Fe3GaAl (R-3m)

The starting structure is a calculated one from the Alexandria database (agm005873168).

How was it computed?
PBEsol: plane-wave DFT (our DFT code), gave the structure
SevenNet-0: machine-learned potential, relaxed for itself
r2SCAN: meta-GGA DFT (VASP), at the PBEsol geometry

Computing times, on virtual CPUs of a shared AMD EPYC server
Method | k-points | One run
PBEsol (our DFT code) | 8×8×8 | 50 s on 2 CPUs
r2SCAN (VASP) | 8×8×8 | not given
SevenNet-0 | n/a | under 1 s on 1 CPU
PBEsol+DMFT (w2dynamics) | 8×8×8 | not given
One run is the wall time to compute the 10-atom cell from scratch, at fixed geometry with those k-points, plus any analysis of its bands, orbitals and charges, which differs between methods. DMFT's k-points and times are for primitive cells, which can have fewer atoms, and one run covers its bands and all the iterations of its loop.

The density of states is a broadened average over interpolated bands, and can be 20% or more from the value at the Fermi level itself. Bulk Fe3GaAl was computed with parallel spins. At its relaxed geometry under PBEsol, the lower of two antiparallel starts ends within 15 meV per magnetic atom, so the true order is left open.

What does the calculation predict?
Property | Method and value
Formation energy (eV/atom) | PBEsol gives −0.159, SevenNet-0 gives −0.233
Bulk modulus (GPa) | SevenNet-0 gives 115
Density of states within 0.4 eV of E_F (states/eV per atom) | PBEsol gives 0.75, r2SCAN gives 0.52

What is known of its stability?
At 0 K, PBEsol finds almost no stiffness against one strain.

Where are the atoms?
data_Fe3GaAl
_symmetry_space_group_name_H-M 'R-3m'
_symmetry_Int_Tables_number 166
_cell_length_a 4.947
_cell_length_b 4.947
_cell_length_c 18.292
_cell_angle_alpha 90
_cell_angle_beta 90
_cell_angle_gamma 120
loop_
_atom_site_label
_atom_site_fract_x
_atom_site_fract_y
_atom_site_fract_z
Al1 0 0 0.1001
Fe1 0.5002 0.0005 0.1117
Ga1 0 0 0.3338